Relaxed structures: KLaSn2O6

Biaxial strain was applied to KLaSn2O6 in the (001) plane. Positive strain is tensile. Indices refer to the conventional cell of the ordered crystal (P4/mmm). The atoms and the rest of the lattice relaxed, so that the only stress is the imposed one.

KLaSn2O6 (P4/mmm), +0.8% biaxial strain in the (001) plane, relaxed in PBEsol (GPAW):
{"group": "P4/mmm", "cell": {"a": 4.073, "c": 8.119}, "sites": [["K", "1b", 0, 0, 0.5], ["La", "1a", 0, 0, 0], ["O", "1c", 0.5, 0.5, 0], ["O", "1d", 0.5, 0.5, 0.5], ["O", "4i", 0, 0.5, 0.2165], ["Sn", "2h", 0.5, 0.5, 0.2534]]}

KLaSn2O6 (P4/mmm), +1.6% biaxial strain in the (001) plane, relaxed in PBEsol (GPAW):
{"group": "P4/mmm", "cell": {"a": 4.105, "c": 8.083}, "sites": [["K", "1b", 0, 0, 0.5], ["La", "1a", 0, 0, 0], ["O", "1c", 0.5, 0.5, 0], ["O", "1d", 0.5, 0.5, 0.5], ["O", "4i", 0, 0.5, 0.2162], ["Sn", "2h", 0.5, 0.5, 0.2528]]}

KLaSn2O6 (P4/mmm), +2.4% biaxial strain in the (001) plane, relaxed in PBEsol (GPAW):
{"group": "P4/mmm", "cell": {"a": 4.137, "c": 8.05}, "sites": [["K", "1b", 0, 0, 0.5], ["La", "1a", 0, 0, 0], ["O", "1c", 0.5, 0.5, 0], ["O", "1d", 0.5, 0.5, 0.5], ["O", "4i", 0, 0.5, 0.2159], ["Sn", "2h", 0.5, 0.5, 0.2522]]}

KLaSn2O6 (P4/mmm), +2.4% biaxial strain in the (001) plane, other dimensions held, relaxed in PBEsol (GPAW):
{"group": "P4/mmm", "cell": {"a": 4.137, "c": 8.157}, "sites": [["K", "1b", 0, 0, 0.5], ["La", "1a", 0, 0, 0], ["O", "1c", 0.5, 0.5, 0], ["O", "1d", 0.5, 0.5, 0.5], ["O", "4i", 0, 0.5, 0.215], ["Sn", "2h", 0.5, 0.5, 0.2522]]}
